Relaxed structures: Li4H3ZnN3

The amount of C in Li4H3ZnN3 was varied, by putting it in place of one N atom (site 1 of 2) in cells of 44 and 22 atoms. In each cell the atoms and the lattice relaxed.

C substituting for N (site 1 of 2) in Li4H3ZnN3 (Imm2), 8.33% C, spin-polarized, relaxed in PBE (VASP):
{"group": "Fmm2", "cell": {"a": 7.283, "b": 21.119, "c": 9.564}, "sites": [["C", "4a", 0, 0, 0.8767], ["H", "4a", 0, 0, 0.2799], ["H", "4a", 0, 0, 0.7604], ["H", "8b", 0.25, 0.25, 0.0273], ["H", "8c", 0, 0.1971, 0.955], ["H", "8c", 0, 0.1978, 0.4547], ["H", "16e", 0.246, 0.0522, 0.7027], ["Li", "8c", 0, 0.0817, 0.5023], ["Li", "8c", 0, 0.0857, 0.0092], ["Li", "8c", 0, 0.0906, 0.2543], ["Li", "8c", 0, 0.0938, 0.7457], ["Li", "16e", 0.2469, 0.158, 0.4984], ["Li", "16e", 0.2479, 0.167, 0.2504], ["N", "4a", 0, 0, 0.3875], ["N", "8b", 0.25, 0.25, 0.1348], ["N", "8c", 0, 0.1671, 0.8695], ["N", "8c", 0, 0.1676, 0.3697], ["N", "16e", 0.2494, 0.0836, 0.1198], ["Zn", "8c", 0, 0.2498, 0.732], ["Zn", "8d", 0.2444, 0, 0.9768]]}

C substituting for N (site 1 of 2) in Li4H3ZnN3 (Imm2), 16.7% C, spin-polarized, relaxed in PBE (VASP) (doubtful):
22
Lattice="-3.6548 0 -4.821 -3.6483 0 4.816 -1.8241 5.2752 2.408" pbc="T T T"
Zn -3.61 0 -2.199
H -5.507 4.184 -1.953
N -5.477 0 -1.342
C -1.829 0 -1.233
N -5.472 3.516 -1.165
H -5.465 0 -0.313
H -1.836 0 -0.122
Li -3.664 3.465 -0.091
Li -5.505 1.916 -0.04
Li -1.803 1.98 0.044
H -7.331 1.091 0.455
H -3.623 1.1 0.458
N -7.297 1.759 1.243
N -3.655 1.76 1.254
Li -5.488 1.81 2.317
Li -1.81 1.725 2.386
Li -7.329 3.359 2.368
Li -3.627 3.295 2.452
Zn -3.689 0 2.633
H -5.447 4.175 2.866
N -5.479 3.515 3.662
Li -3.634 3.55 4.794
